Lu2MoO6 (I-42m)

The starting structure is a calculated one from the Alexandria database (agm002174980).

Method
Structure relaxed by HSE06 in our DFT code. Also run on that structure: mBEEF (VASP). Relaxed separately: r2SCAN (our DFT code) and the machine-learned potential PET-MAD-S 1.6.

Computing times, on virtual CPUs of a shared AMD EPYC server
Method | k-points | One run
HSE06 (our DFT code) | 7×7×7 | 50 s on 6 CPUs
r2SCAN (our DFT code) | 7×7×7 | 54 s on 1 CPU
mBEEF (VASP) | 7×7×7 | not given
r2SCAN+rVV10 (our DFT code) | 7×7×7 | 33 s on 1 CPU
HISS (our DFT code) | 4×4×4 | 65 s on 1 CPU
PET-MAD-S 1.6 | n/a | under 1 s on 1 CPU
One run is the wall time to compute the 9-atom cell from scratch, at fixed geometry with those k-points, plus any analysis of its bands, orbitals and charges, which differs between methods.

mBEEF is a meta-GGA that was fitted to molecules, solids and adsorption together. mBEEF typically makes a semiconductor's gap 0.5 eV too narrow.

Structure
The crystal is tetragonal, I-42m (No. 121), with a = 4.020 Å, c = 15.127 Å. Its sites are O 4d (0, 1/2, 1/4), 8i (0.243, 0.243, 0.0713); Mo 2a (0, 0, 0); Lu 4e (0, 0, 0.3146). Lu has 6 O at 2.24 to 2.26 Å; Mo has 4 O at 1.75 Å.

Properties
Property | Method and value
Band gap (eV) | HSE06 gives 5.06, r2SCAN gives 3.66, mBEEF gives 3.92
Formation energy (eV/atom) | HSE06 gives −2.927, r2SCAN gives −3.107
Volume per atom (Å³) | HSE06 gives 13.58, r2SCAN gives 13.47, PET-MAD-S 1.6 gives 13.44
Bulk modulus (GPa) | PET-MAD-S 1.6 gives 134
Harmonic-mean electron mass (m_e) | r2SCAN gives 2.639, mBEEF gives 2.850
Shear modulus (GPa) | PET-MAD-S 1.6 gives 45
Debye temperature from elasticity (K) | PET-MAD-S 1.6 gives 346
Highest TO phonon at Γ (cm⁻¹) | PET-MAD-S 1.6 gives 943

In HSE06 the gap is indirect.

Stability
At 0 K, PBEsol in our DFT code finds no imaginary vibration at the zone centre, though PET-MAD-S 1.6 finds it unstable, with imaginary vibration in a supercell of 36 atoms (down to 87i cm⁻¹).